Relaxed structures from a DFT study of Ni on Ga's site in GaP (F-43m)

They can include metastable forms and reference structures, such as a clean host or a free molecule. Learned potentials proposed many of the starting structures, and made any amorphous part.

A periodic cell (Ga26NiP27, charge -1), relaxed in r2SCAN:
54
Lattice="-8.178 0 8.178 0 8.178 8.178 -8.178 8.178 0" pbc="T T T"
Ga -2.645 0.008 2.649
Ga -2.733 5.456 2.725
P -4.092 4.071 4.09
P -6.807 6.811 4.081
P -9.519 9.541 4.074
Ga -10.91 5.463 5.447
Ga -8.171 8.173 5.443
Ga -10.913 10.886 5.446
Ga -5.533 0.008 5.528
Ga -5.449 5.458 5.453
Ga -8.173 13.641 5.474
P -6.817 4.088 6.817
P -9.543 6.822 6.817
P -4.071 6.815 6.807
P -12.288 9.54 6.837
P -6.807 9.534 6.811
P -9.548 12.239 6.806
Ni -8.171 0.028 8.182
Ga -8.176 5.459 8.177
Ga -10.919 8.173 8.187
Ga -5.44 8.171 8.17
Ga -13.673 10.901 8.225
Ga -8.178 10.897 8.177
Ga -5.491 13.649 8.168
Ga -10.865 13.652 8.183
P -9.385 15.018 9.403
P -9.535 4.093 9.539
P -12.285 6.813 9.548
P -6.813 6.82 9.545
P -15.075 9.453 9.474
P -9.546 9.536 9.545
P -4.068 9.538 9.518
P -6.811 12.242 9.549
P -12.262 12.279 9.545
Ga -13.665 8.236 10.878
Ga -8.185 8.175 10.914
Ga -16.309 10.905 10.868
Ga -10.913 10.91 10.914
Ga -5.446 10.887 10.905
Ga -13.618 13.644 10.912
Ga -8.187 13.643 10.881
P -9.548 6.809 12.273
P -12.265 9.537 12.271
P -6.834 9.542 12.283
P -14.984 12.279 12.266
P -9.546 12.275 12.268
P -12.264 15.025 12.27
Ga -13.619 10.912 13.622
Ga -10.864 8.236 13.658
Ga -8.227 10.899 13.669
P -12.266 12.278 14.992
P -9.453 9.447 15.071
P -15.15 15.015 15.128
Ga -10.857 10.899 16.31

A periodic cell (Ga26NiP27, charge +1), relaxed in r2SCAN:
54
Lattice="-8.178 0 8.178 0 8.178 8.178 -8.178 8.178 0" pbc="T T T"
Ga -2.734 0.045 2.716
Ga -2.721 5.416 2.712
Ga -8.18 5.518 2.708
Ga -8.182 10.857 2.719
Ga -5.412 8.161 2.774
P -4.094 4.072 4.091
P -6.808 6.806 4.117
P -9.546 9.527 4.111
Ga -2.775 8.171 5.408
Ga -5.473 0.046 5.453
Ga -2.724 2.748 5.462
Ga -5.475 5.414 5.463
Ga -10.907 5.456 5.456
Ga -8.178 8.171 5.47
Ga -5.466 10.913 5.459
P -6.844 4.031 6.827
P -9.54 6.799 6.824
P -4.125 6.808 6.796
P -12.254 9.526 6.819
P -6.826 9.545 6.819
P -9.542 12.287 6.822
Ni -8.187 0.123 8.179
Ga -8.189 5.43 8.179
Ga -13.659 5.516 8.191
Ga -2.713 5.523 8.157
Ga -10.894 8.172 8.185
Ga -5.479 8.169 8.168
Ga -13.649 10.858 8.175
Ga -8.185 10.919 8.178
Ga -2.734 10.86 8.162
P -9.537 4.029 9.524
P -6.83 6.797 9.533
P -15.01 9.338 9.536
P -9.545 9.546 9.536
P -4.122 9.531 9.532
P -12.269 12.269 9.541
P -6.831 12.289 9.535
P -9.452 15.128 9.451
P -12.246 6.806 9.555
Ga -5.463 5.455 10.899
Ga -8.194 8.171 10.883
Ga -10.907 10.911 10.897
Ga -5.472 10.931 10.893
P -9.563 6.808 12.24
P -6.832 9.532 12.241
P -12.276 9.561 12.268
P -15 12.269 12.274
P -9.555 12.275 12.254
P -12.275 14.981 12.268
Ga -8.201 5.52 13.649
Ga -8.205 10.863 13.626
P -9.536 9.357 15
P -12.283 12.273 14.99
P -15.091 15.124 15.09

A periodic cell (Ga26NiP27, charge +1, atomic moments summing to 1.5 μB), relaxed in r2SCAN:
54
Lattice="-8.178 0 8.178 0 8.178 8.178 -8.178 8.178 0" pbc="T T T"
Ga -5.457 5.466 0.01
Ga -2.715 0.036 2.715
Ga -5.45 2.738 2.729
Ga -8.17 5.465 2.723
P -4.089 4.087 4.089
P -6.813 6.818 4.087
P -9.533 9.537 4.094
Ga -2.73 2.738 5.447
Ga -5.447 5.467 5.445
Ga -5.464 0.036 5.462
Ga -8.174 2.724 5.471
Ga -10.899 5.458 5.457
Ga -0.011 5.466 5.454
Ga -8.174 8.18 5.457
P -6.815 4.093 6.814
P -9.54 6.816 6.817
P -4.088 6.818 6.813
P -12.262 9.536 6.822
P -6.813 9.539 6.816
P -9.541 12.256 6.815
Ga -10.884 2.723 8.186
Ga -5.468 2.728 8.168
Ga -8.178 5.464 8.178
Ga -2.722 5.467 8.164
Ga -10.901 8.181 8.182
Ga -5.455 8.18 8.175
Ga -8.178 10.905 8.178
Ni -8.172 16.306 8.183
P -9.54 4.094 9.542
P -12.269 6.819 9.543
P -6.815 6.815 9.541
P -15.079 9.465 9.456
P -9.541 9.54 9.541
P -4.092 9.537 9.535
P -12.271 12.258 9.55
P -6.815 12.258 9.541
P -9.491 15.028 9.492
Ga -8.185 2.728 10.888
Ga -10.911 5.467 10.908
Ga -5.455 5.461 10.9
Ga -13.651 8.203 10.884
Ga -8.182 8.181 10.9
Ga -10.904 10.905 10.907
P -9.542 6.817 12.267
P -12.265 9.539 12.27
P -6.822 9.538 12.263
P -14.984 12.259 12.263
P -9.546 12.258 12.273
P -12.265 14.982 12.269
Ga -13.627 10.906 13.63
Ga -10.879 8.202 13.653
P -12.259 12.258 14.988
P -15.043 15.028 15.041
P -9.448 9.456 15.086

A periodic cell (Ga26NiP27, charge -3), relaxed in r2SCAN:
54
Lattice="-8.178 0 8.178 0 8.178 8.178 -8.178 8.178 0" pbc="T T T"
Ni -8.166 8.167 0.012
Ga -5.458 2.739 2.719
P -4.087 4.109 4.092
P -6.812 6.825 4.071
P -9.538 9.554 4.085
Ga -8.173 8.184 5.439
Ga -5.455 5.484 5.47
Ga -10.888 10.928 5.466
P -6.803 4.078 6.822
P -9.535 6.818 6.822
P -4.061 6.829 6.833
P -6.809 9.549 6.819
P -12.268 9.556 6.818
P -9.529 12.304 6.829
Ga -8.171 5.439 8.183
Ga -10.917 8.185 8.183
Ga -5.431 8.191 8.188
Ga -8.169 10.934 8.188
Ga -13.676 10.856 8.255
Ga -10.848 13.691 8.262
P -15.108 9.429 9.426
P -12.282 6.823 9.544
P -6.808 6.818 9.549
P -9.536 9.549 9.548
P -12.268 12.268 9.542
P -6.81 12.308 9.544
P -9.44 15.116 9.453
P -9.533 4.079 9.552
P -4.063 9.551 9.553
Ga -10.885 5.482 10.903
Ga -8.166 8.193 10.927
Ga -13.681 8.265 10.851
Ga -16.279 10.856 10.857
Ga -10.914 10.922 10.931
Ga -13.616 13.619 10.918
Ga -8.251 13.693 10.859
Ga -10.856 16.304 10.876
P -9.523 6.829 12.296
P -12.257 9.529 12.278
P -6.801 9.552 12.294
P -14.992 12.268 12.266
P -9.522 12.264 12.286
P -12.259 14.99 12.275
Ga -13.604 10.921 13.619
Ga -10.903 13.615 13.63
Ga -10.834 8.265 13.7
Ga -8.239 10.852 13.7
Ga -16.274 13.691 13.687
Ga -13.657 16.305 13.679
P -12.248 12.265 15.011
P -9.403 9.419 15.132
P -15.081 15.116 15.093
Ga -10.835 10.854 16.294
Ga -13.673 13.693 16.282

A periodic cell (Ga26NiP27, charge -2, atomic moments summing to 0.8 μB), relaxed in r2SCAN:
54
Lattice="-8.178 0 8.178 0 8.178 8.178 -8.178 8.178 0" pbc="T T T"
P -4.088 4.086 4.088
P -6.81 6.811 4.069
P -9.526 9.539 4.074
Ga -8.169 8.172 5.438
Ga -10.901 10.896 5.447
Ga -5.454 5.461 5.454
P -6.811 4.078 6.814
P -9.54 6.816 6.813
P -4.067 6.811 6.812
P -12.278 9.542 6.818
P -6.806 9.537 6.809
P -9.537 12.258 6.808
Ni -8.172 0.029 8.181
Ga -8.171 5.449 8.172
Ga -10.917 8.176 8.179
Ga -5.436 8.171 8.17
Ga -13.666 10.878 8.23
Ga -8.175 10.904 8.177
Ga -10.857 13.655 8.21
P -9.424 15.051 9.429
P -9.531 4.083 9.535
P -12.28 6.808 9.536
P -6.809 6.814 9.543
P -15.071 9.456 9.461
P -9.541 9.535 9.543
P -4.069 9.537 9.527
P -12.261 12.269 9.538
P -6.808 12.26 9.54
Ga -10.842 16.325 10.845
Ga -10.899 5.457 10.895
Ga -13.665 8.235 10.861
Ga -8.177 8.176 10.916
Ga -16.299 10.88 10.862
Ga -10.912 10.907 10.916
Ga -5.447 10.895 10.897
Ga -13.617 13.625 10.908
Ga -8.213 13.654 10.862
P -9.534 6.806 12.276
P -12.261 9.524 12.267
P -6.816 9.543 12.278
P -14.988 12.269 12.263
P -9.533 12.265 12.266
P -12.263 15.005 12.268
Ga -13.612 10.908 13.614
Ga -10.905 13.623 13.62
Ga -10.854 8.232 13.664
Ga -8.229 10.876 13.669
Ga -16.314 13.655 13.665
Ga -13.687 16.327 13.686
P -12.258 12.266 14.992
P -9.449 9.448 15.074
P -15.103 15.052 15.1
Ga -10.853 10.875 16.298
Ga -13.668 13.654 16.312

A periodic cell (Ga26NiP27, atomic moments summing to 0.8 μB), relaxed in r2SCAN:
54
Lattice="-8.178 0 8.178 0 8.178 8.178 -8.178 8.178 0" pbc="T T T"
Ga -2.686 0.022 2.688
Ga -5.451 2.729 2.728
Ga -2.72 5.442 2.721
Ga -8.18 5.487 2.702
P -4.086 4.076 4.09
P -6.807 6.806 4.098
P -9.53 9.534 4.091
Ga -5.492 0.022 5.49
Ga -2.726 2.729 5.452
Ga -5.456 5.44 5.456
Ga -10.904 5.459 5.454
Ga -8.17 8.175 5.455
P -6.824 4.063 6.822
P -9.535 6.811 6.82
P -4.094 6.807 6.807
P -12.266 9.533 6.826
P -6.812 9.54 6.816
P -9.54 12.259 6.814
Ni -8.183 0.092 8.175
Ga -8.178 5.445 8.179
Ga -13.66 5.492 8.181
Ga -2.69 5.495 8.173
Ga -10.902 8.173 8.185
Ga -5.45 8.176 8.172
Ga -13.648 10.884 8.2
Ga -8.177 10.906 8.18
P -9.419 15.067 9.437
P -9.533 4.061 9.534
P -6.817 6.812 9.535
P -15.024 9.414 9.514
P -9.542 9.539 9.543
P -4.087 9.536 9.533
P -12.259 12.277 9.543
P -6.812 12.261 9.545
P -12.259 6.808 9.551
Ga -5.453 5.46 10.903
Ga -13.621 8.192 10.917
Ga -8.183 8.174 10.901
Ga -16.33 10.884 10.888
Ga -10.905 10.911 10.905
P -9.547 6.809 12.261
P -12.266 9.546 12.266
P -6.825 9.535 12.267
P -14.989 12.276 12.276
P -9.544 12.277 12.26
P -12.266 14.996 12.268
Ga -10.912 8.196 13.619
Ga -13.627 10.91 13.629
Ga -8.21 10.887 13.643
Ga -8.179 5.494 13.66
P -9.512 9.43 15.016
P -12.275 12.278 14.991
P -15.102 15.069 15.11
Ga -10.889 10.886 16.326

A periodic cell (Ga26NiP27, atomic moments summing to 2.2 μB), relaxed in r2SCAN:
54
Lattice="-8.178 0 8.178 0 8.178 8.178 -8.178 8.178 0" pbc="T T T"
Ga -2.725 0.015 2.724
Ga -5.453 2.739 2.725
Ga -8.182 5.469 2.72
P -4.09 4.094 4.089
P -6.818 6.822 4.09
P -9.541 9.544 4.092
Ga -2.727 2.739 5.45
Ga -5.449 5.465 5.447
Ga -5.453 0.016 5.453
Ga -8.177 2.709 5.478
Ga -10.899 5.45 5.457
Ga -8.18 8.183 5.454
P -6.812 4.095 6.812
P -9.538 6.814 6.818
P -4.09 6.823 6.819
P -12.262 9.544 6.815
P -6.815 9.542 6.816
P -9.539 12.269 6.817
Ga -10.878 2.709 8.182
Ga -5.474 2.713 8.172
Ga -13.636 5.468 8.176
Ga -8.177 5.453 8.178
Ga -2.721 5.468 8.177
Ga -10.901 8.183 8.176
Ga -5.455 8.183 8.181
Ga -8.178 10.908 8.178
Ni -8.173 16.299 8.182
P -9.542 4.096 9.545
P -12.265 6.822 9.538
P -6.817 6.814 9.541
P -15.071 9.475 9.462
P -9.539 9.543 9.541
P -4.091 9.544 9.542
P -12.272 12.258 9.544
P -6.817 12.271 9.54
P -9.511 15.041 9.508
Ga -8.181 2.713 10.881
Ga -10.908 5.464 10.907
Ga -5.456 5.451 10.899
Ga -13.651 8.197 10.882
Ga -8.175 8.184 10.902
Ga -10.905 10.904 10.907
P -9.536 6.821 12.266
P -12.265 9.54 12.269
P -6.813 9.545 12.266
P -14.99 12.259 12.262
P -9.541 12.258 12.275
P -12.266 14.978 12.268
Ga -8.177 5.468 13.636
Ga -13.628 10.905 13.629
Ga -10.88 8.196 13.654
P -12.258 12.257 14.993
P -15.024 15.04 15.025
P -9.456 9.466 15.079

A periodic cell (Ga63NiP64, charge -1, atomic moments summing to 1.6 μB), relaxed in r2SCAN:
128
Lattice="-10.904 0 10.904 0 10.904 10.904 -10.904 10.904 0" pbc="T T T"
P -4.086 4.087 4.087
P -6.815 6.814 4.089
P -9.534 9.541 4.09
P -12.266 12.267 4.085
Ga -10.902 10.904 5.443
Ga -13.625 13.627 5.449
Ga -5.452 5.452 5.451
Ga -8.183 8.181 5.452
P -6.817 4.087 6.817
P -9.542 6.809 6.818
P -4.089 6.814 6.815
P -12.267 9.54 6.813
P -6.813 9.542 6.814
P -14.993 12.265 6.815
P -9.54 12.269 6.813
P -12.265 14.997 6.814
Ga -8.191 5.437 8.19
Ga -10.906 8.177 8.177
Ga -5.452 8.181 8.183
Ga -13.63 10.901 8.177
Ga -8.177 10.907 8.176
Ga -16.36 13.627 8.184
Ga -10.901 13.634 8.177
Ga -13.623 16.365 8.185
P -9.55 4.062 9.547
P -12.266 6.811 9.542
P -6.819 6.809 9.543
P -14.995 9.54 9.541
P -9.541 9.541 9.541
P -4.089 9.544 9.534
P -17.723 12.267 9.543
P -12.268 12.269 9.54
P -6.814 12.268 9.541
P -14.994 14.997 9.543
P -9.54 15 9.54
P -12.266 17.731 9.542
Ni -10.913 0.117 10.896
Ga -10.905 5.436 10.904
Ga -13.631 8.177 10.902
Ga -8.178 8.177 10.906
Ga -16.365 10.903 10.906
Ga -10.904 10.906 10.904
Ga -5.444 10.904 10.902
Ga -19.111 13.586 10.934
Ga -13.631 13.634 10.907
Ga -8.178 13.634 10.901
Ga -16.354 16.361 10.912
Ga -10.904 16.371 10.905
Ga -13.585 19.137 10.918
P -12.173 20.53 12.183
P -12.261 4.061 12.259
P -14.99 6.809 12.266
P -9.542 6.81 12.266
P -17.719 9.542 12.275
P -12.267 9.541 12.267
P -6.813 9.54 12.267
P -20.456 12.177 12.258
P -14.995 12.269 12.268
P -9.541 12.269 12.267
P -4.084 12.267 12.265
P -17.725 14.986 12.266
P -12.269 14.999 12.268
P -6.814 14.996 12.265
P -14.977 17.738 12.258
P -9.541 17.731 12.268
Ga -13.617 5.437 13.617
Ga -16.356 8.181 13.625
Ga -10.902 8.176 13.63
Ga -19.076 10.921 13.637
Ga -13.632 10.907 13.631
Ga -8.178 10.901 13.63
Ga -21.777 13.586 13.603
Ga -16.36 13.633 13.635
Ga -10.907 13.634 13.631
Ga -5.448 13.627 13.624
Ga -19.08 16.352 13.632
Ga -13.632 16.369 13.632
Ga -8.185 16.364 13.623
Ga -16.349 19.081 13.63
Ga -10.92 19.131 13.591
Ga -13.584 21.793 13.585
P -12.265 6.809 14.99
P -14.995 9.542 14.995
P -9.541 9.539 14.995
P -17.71 12.267 15.002
P -12.268 12.268 14.994
P -6.815 12.265 14.993
P -20.446 14.987 14.987
P -14.991 14.998 14.991
P -9.543 14.996 14.994
P -17.719 17.721 14.993
P -12.259 17.736 14.979
P -14.98 20.451 14.979
Ga -13.631 19.08 16.349
Ga -13.625 8.181 16.356
Ga -16.358 10.915 16.355
Ga -10.906 10.904 16.364
Ga -19.077 13.633 16.352
Ga -13.634 13.633 16.359
Ga -8.184 13.627 16.359
Ga -21.799 16.361 16.359
Ga -16.357 16.358 16.355
Ga -10.914 16.361 16.353
Ga -19.082 19.08 16.363
Ga -16.357 21.804 16.356
P -12.274 9.544 17.72
P -15.006 12.269 17.706
P -9.543 12.267 17.723
P -17.721 14.997 17.721
P -12.267 14.991 17.721
P -20.454 17.738 17.735
P -14.994 17.721 17.719
P -17.733 20.451 17.733
Ga -13.641 10.926 19.071
Ga -16.353 13.632 19.078
Ga -10.939 13.592 19.102
Ga -19.08 16.369 19.08
Ga -13.632 16.353 19.08
Ga -21.793 19.137 19.126
Ga -16.363 19.08 19.082
Ga -19.127 21.794 19.127
P -12.267 12.195 20.443
P -14.991 14.99 20.445
P -17.734 17.736 20.453
P -20.53 20.53 20.538
Ga -13.608 13.591 21.773
Ga -16.36 16.362 21.798
Ga -19.123 19.132 21.793

A periodic cell (Ga63NiP64, charge +1), relaxed in r2SCAN:
128
Lattice="-10.904 0 10.904 0 10.904 10.904 -10.904 10.904 0" pbc="T T T"
Ga -2.706 0.033 2.703
Ga -5.457 2.736 2.721
Ga -2.719 5.433 2.716
Ga -8.182 5.466 2.722
Ga -10.895 8.248 2.694
Ga -5.442 8.169 2.727
Ga -10.896 13.586 2.704
P -4.089 4.084 4.086
P -6.813 6.813 4.09
P -9.525 9.544 4.104
P -12.262 12.265 4.097
Ga -5.454 0.019 5.45
Ga -8.182 2.736 5.445
Ga -10.905 5.462 5.446
Ga -13.625 8.187 5.449
Ga -2.73 8.171 5.44
Ga -2.725 2.737 5.455
Ga -5.453 5.453 5.452
Ga -8.176 8.169 5.462
Ga -10.896 10.904 5.458
Ga -5.453 10.905 5.451
Ga -8.18 13.64 5.46
P -6.818 4.083 6.815
P -9.544 6.804 6.823
P -4.09 6.814 6.813
P -12.265 9.544 6.817
P -6.816 9.539 6.814
P -14.993 12.269 6.815
P -9.541 12.273 6.82
P -12.265 15 6.817
Ga -8.203 0.033 8.196
Ga -5.449 2.736 8.178
Ga -8.188 5.434 8.185
Ga -13.632 5.455 8.176
Ga -2.724 5.466 8.18
Ga -16.359 8.188 8.182
Ga -10.906 8.177 8.18
Ga -5.462 8.171 8.174
Ga -13.629 10.908 8.179
Ga -8.179 10.905 8.177
Ga -10.904 13.638 8.181
P -9.559 4.048 9.549
P -12.265 6.808 9.542
P -6.825 6.806 9.542
P -14.991 9.544 9.542
P -9.542 9.54 9.539
P -4.104 9.548 9.523
P -17.712 12.264 9.545
P -12.266 12.271 9.542
P -6.821 12.274 9.538
P -14.991 15 9.542
P -9.545 15.006 9.543
P -12.265 17.744 9.541
Ni -10.908 0.141 10.9
Ga -10.905 5.441 10.902
Ga -16.361 5.461 10.904
Ga -5.45 5.46 10.898
Ga -19.117 8.25 10.914
Ga -13.628 8.178 10.901
Ga -8.182 8.178 10.904
Ga -2.691 8.254 10.887
Ga -16.35 10.904 10.911
Ga -10.905 10.905 10.903
Ga -5.461 10.906 10.894
Ga -19.108 13.583 10.908
Ga -13.627 13.638 10.904
Ga -8.182 13.638 10.901
Ga -2.711 13.589 10.884
Ga -10.904 16.379 10.903
P -12.159 20.583 12.168
P -12.256 4.048 12.251
P -14.984 6.804 12.263
P -9.545 6.807 12.262
P -17.705 9.544 12.282
P -12.268 9.54 12.266
P -6.819 9.544 12.262
P -20.455 12.094 12.262
P -14.989 12.272 12.266
P -9.544 12.272 12.264
P -4.096 12.265 12.257
P -17.733 14.98 12.267
P -12.264 15.006 12.262
P -6.818 15.001 12.263
P -9.543 17.744 12.265
P -14.974 17.754 12.255
Ga -8.179 5.454 13.628
Ga -10.903 8.178 13.625
Ga -5.452 8.189 13.623
Ga -13.631 10.905 13.628
Ga -8.182 10.909 13.625
Ga -16.349 13.64 13.626
Ga -10.906 13.639 13.625
Ga -13.621 16.381 13.617
Ga -19.035 10.911 13.678
P -12.266 6.805 14.982
P -14.994 9.539 14.991
P -9.544 9.544 14.988
P -17.696 12.29 15.015
P -12.27 12.274 14.986
P -6.817 12.27 14.989
P -20.443 14.982 14.981
P -14.989 15.017 14.982
P -9.544 15.002 14.988
P -17.72 17.726 14.991
P -12.259 17.751 14.972
P -14.98 20.45 14.979
Ga -10.913 10.906 16.345
Ga -13.633 13.642 16.343
Ga -10.908 5.461 16.357
Ga -8.184 8.188 16.355
Ga -16.357 16.367 16.354
P -12.284 9.547 17.702
P -15.018 12.291 17.692
P -9.551 12.266 17.709
P -17.728 15.016 17.723
P -12.275 14.988 17.721
P -14.995 17.728 17.717
P -20.455 17.752 17.736
P -17.733 20.45 17.731
Ga -13.678 10.918 19.032
Ga -10.918 8.252 19.112
Ga -16.368 13.642 19.079
Ga -10.926 13.592 19.091
Ga -19.094 16.381 19.09
P -12.26 12.11 20.445
P -14.987 14.985 20.438
P -17.74 17.752 20.453
P -20.547 20.582 20.548

A periodic cell (Ga63NiP64, charge -3), relaxed in r2SCAN:
128
Lattice="-10.904 0 10.904 0 10.904 10.904 -10.904 10.904 0" pbc="T T T"
Ni -10.901 10.901 0.002
P -4.087 4.091 4.088
P -6.817 6.822 4.086
P -9.55 9.548 4.061
P -12.265 12.264 4.067
Ga -8.195 8.199 5.434
Ga -10.905 10.905 5.43
Ga -13.616 13.621 5.438
Ga -5.451 5.46 5.452
P -6.815 4.092 6.817
P -9.539 6.817 6.814
P -4.084 6.822 6.819
P -12.267 9.54 6.813
P -6.813 9.542 6.814
P -14.991 12.271 6.816
P -9.54 12.267 6.811
P -12.268 14.997 6.816
Ga -8.192 5.44 8.192
Ga -10.907 8.176 8.177
Ga -5.434 8.199 8.195
Ga -13.631 10.902 8.176
Ga -8.174 10.909 8.175
Ga -16.369 13.621 8.191
Ga -10.899 13.635 8.174
Ga -13.612 16.378 8.195
P -9.541 4.065 9.546
P -12.265 6.809 9.543
P -6.813 6.817 9.54
P -14.994 9.54 9.541
P -9.54 9.542 9.542
P -17.738 12.264 9.543
P -12.267 12.27 9.541
P -6.808 12.266 9.543
P -14.991 14.996 9.539
P -9.54 14.998 9.541
P -12.26 17.749 9.548
P -4.06 9.546 9.551
Ga -10.902 5.428 10.905
Ga -13.63 8.176 10.901
Ga -8.175 8.176 10.908
Ga -16.376 10.905 10.903
Ga -10.903 10.906 10.904
Ga -5.427 10.904 10.907
Ga -13.633 13.635 10.909
Ga -8.174 13.634 10.9
Ga -16.356 16.357 10.917
Ga -10.903 16.381 10.904
Ga -19.139 13.569 10.971
Ga -13.57 19.142 10.976
P -20.559 12.158 12.152
P -12.165 20.558 12.166
P -12.262 4.065 12.265
P -14.993 6.817 12.268
P -9.54 6.811 12.267
P -17.745 9.547 12.258
P -12.265 9.542 12.268
P -6.811 9.54 12.268
P -14.996 12.267 12.268
P -9.539 12.269 12.268
P -4.065 12.263 12.268
P -17.723 14.989 12.261
P -12.266 14.998 12.268
P -6.815 14.996 12.27
P -14.991 17.722 12.265
P -9.546 17.749 12.26
Ga -13.615 5.44 13.615
Ga -16.372 8.199 13.613
Ga -10.9 8.176 13.633
Ga -13.632 10.909 13.635
Ga -8.175 10.901 13.632
Ga -19.147 10.973 13.563
Ga -21.741 13.569 13.571
Ga -16.367 13.633 13.636
Ga -10.908 13.634 13.634
Ga -5.436 13.62 13.617
Ga -19.078 16.345 13.634
Ga -13.635 16.365 13.637
Ga -8.194 16.378 13.613
Ga -16.348 19.075 13.635
Ga -10.974 19.143 13.569
Ga -13.577 21.742 13.58
P -12.268 6.816 14.995
P -14.994 9.542 14.995
P -9.539 9.54 14.997
P -17.725 12.258 14.986
P -12.264 12.265 15
P -6.816 12.272 14.992
P -20.451 14.988 14.987
P -14.99 14.987 14.995
P -9.538 14.996 14.992
P -17.719 17.716 14.993
P -12.263 17.722 14.991
P -14.994 20.446 14.995
Ga -19.076 13.633 16.343
Ga -13.633 19.075 16.349
Ga -13.612 8.199 16.373
Ga -16.355 10.924 16.357
Ga -10.9 10.904 16.382
Ga -13.632 13.632 16.372
Ga -8.191 13.621 16.371
Ga -21.793 16.357 16.356
Ga -16.354 16.352 16.357
Ga -10.916 16.357 16.357
Ga -19.076 19.075 16.364
Ga -16.355 21.802 16.356
P -12.257 9.546 17.748
P -14.983 12.257 17.729
P -9.539 12.263 17.743
P -17.717 14.987 17.721
P -12.254 14.987 17.728
P -20.446 17.722 17.722
P -14.988 17.715 17.722
P -17.716 20.446 17.718
Ga -16.34 13.632 19.079
Ga -10.967 13.566 19.145
Ga -13.631 16.341 19.08
Ga -19.074 16.365 19.076
Ga -21.736 19.142 19.143
Ga -16.362 19.075 19.077
Ga -19.13 21.742 19.135
Ga -13.561 10.972 19.15
P -17.719 17.722 20.448
P -14.985 14.987 20.456
P -20.545 20.558 20.546
P -12.147 12.153 20.565
Ga -13.567 13.567 21.744
Ga -19.141 19.143 21.736
Ga -16.355 16.356 21.796

A periodic cell (Ga63NiP64, charge -2, atomic moments summing to 0.8 μB), relaxed in r2SCAN:
128
Lattice="-10.904 0 10.904 0 10.904 10.904 -10.904 10.904 0" pbc="T T T"
P -4.087 4.087 4.085
P -6.816 6.816 4.086
P -9.543 9.545 4.068
P -12.256 12.269 4.064
Ga -5.452 5.453 5.449
Ga -8.189 8.191 5.438
Ga -10.903 10.905 5.432
Ga -13.62 13.618 5.436
P -6.816 4.088 6.815
P -9.54 6.818 6.813
P -4.089 6.815 6.814
P -12.267 9.544 6.81
P -6.815 9.541 6.813
P -14.993 12.269 6.814
P -9.541 12.266 6.81
P -12.269 14.989 6.81
Ga -8.186 5.446 8.184
Ga -10.907 8.179 8.174
Ga -5.441 8.19 8.185
Ga -13.632 10.903 8.175
Ga -8.175 10.908 8.175
Ga -16.372 13.618 8.187
Ga -10.902 13.631 8.173
Ga -13.626 16.357 8.181
P -9.545 4.081 9.543
P -12.268 6.816 9.539
P -6.814 6.818 9.539
P -14.997 9.544 9.541
P -9.54 9.542 9.539
P -4.069 9.545 9.539
P -12.267 12.267 9.54
P -6.81 12.266 9.54
P -14.997 14.989 9.539
P -9.54 14.991 9.539
P -12.269 17.718 9.537
P -17.744 12.269 9.551
Ni -10.904 0.051 10.903
Ga -10.904 5.446 10.903
Ga -13.633 8.179 10.901
Ga -8.175 8.179 10.905
Ga -16.376 10.905 10.905
Ga -10.904 10.905 10.903
Ga -5.432 10.905 10.9
Ga -13.634 13.63 10.905
Ga -8.174 13.63 10.9
Ga -16.353 16.36 10.909
Ga -10.905 16.364 10.903
Ga -13.583 19.117 10.937
Ga -19.126 13.607 10.957
P -20.511 12.203 12.203
P -12.156 20.504 12.156
P -12.263 4.081 12.262
P -14.995 6.817 12.266
P -9.539 6.817 12.267
P -17.74 9.545 12.263
P -12.267 9.541 12.267
P -6.811 9.544 12.265
P -14.998 12.266 12.266
P -9.54 12.267 12.266
P -4.064 12.269 12.254
P -17.717 15 12.266
P -12.268 14.991 12.267
P -6.811 14.989 12.267
P -14.988 17.726 12.261
P -9.54 17.72 12.267
Ga -13.622 5.447 13.62
Ga -16.369 8.192 13.618
Ga -10.902 8.178 13.631
Ga -13.633 10.907 13.631
Ga -8.176 10.903 13.63
Ga -19.122 10.959 13.59
Ga -21.753 13.608 13.587
Ga -16.363 13.634 13.633
Ga -10.906 13.63 13.632
Ga -5.436 13.618 13.617
Ga -19.076 16.357 13.635
Ga -13.632 16.364 13.63
Ga -8.183 16.359 13.624
Ga -16.345 19.085 13.63
Ga -10.942 19.116 13.583
Ga -13.561 21.771 13.56
P -12.268 6.816 14.993
P -14.995 9.542 14.992
P -9.541 9.543 14.995
P -17.719 12.264 14.992
P -12.268 12.266 14.996
P -6.815 12.269 14.992
P -20.445 15 14.994
P -14.992 14.995 14.991
P -9.54 14.989 14.995
P -17.715 17.728 14.994
P -12.263 17.725 14.988
P -14.978 20.459 14.977
Ga -19.078 13.634 16.348
Ga -13.632 19.084 16.345
Ga -13.623 8.189 16.364
Ga -16.357 10.917 16.355
Ga -10.906 10.905 16.372
Ga -5.453 10.901 16.356
Ga -13.634 13.635 16.363
Ga -8.188 13.62 16.369
Ga -21.801 16.36 16.359
Ga -16.356 16.358 16.355
Ga -10.911 16.36 16.351
Ga -19.08 19.084 16.364
P -12.266 9.542 17.733
P -14.992 12.263 17.718
P -9.552 12.27 17.74
P -17.719 14.994 17.719
P -12.266 15 17.717
P -20.448 17.724 17.722
P -14.995 17.728 17.716
P -17.735 20.459 17.734
Ga -13.589 10.957 19.116
Ga -16.348 13.633 19.077
Ga -10.958 13.606 19.122
Ga -19.08 16.363 19.079
Ga -13.636 16.356 19.076
Ga -21.773 19.115 19.124
Ga -16.366 19.084 19.079
Ga -19.152 21.772 19.149
P -14.994 14.998 20.445
P -17.724 17.726 20.447
P -12.199 12.199 20.506
P -20.558 20.504 20.551
Ga -13.584 13.605 21.751
Ga -16.36 16.36 21.798
Ga -19.131 19.117 21.769
